Relaxed structures: Ti2Co3Ag

In Ti2Co3Ag, every Ti atom was replaced by Nb, Ta or W. Each began in the structure of Ti2Co3Ag, and the atoms and the lattice relaxed within its symmetry.

W2Co3Ag (R-3m), held on the lattice of Ti2Co3Ag, spin-polarized, relaxed in PBE (GPAW):
{"group": "R-3m", "cell": {"a": 4.782, "c": 12.688}, "sites": [["Ag", "3a", 0, 0, 0], ["Co", "9d", 0, 0.5, 0.5], ["W", "6c", 0, 0, 0.3808]]}
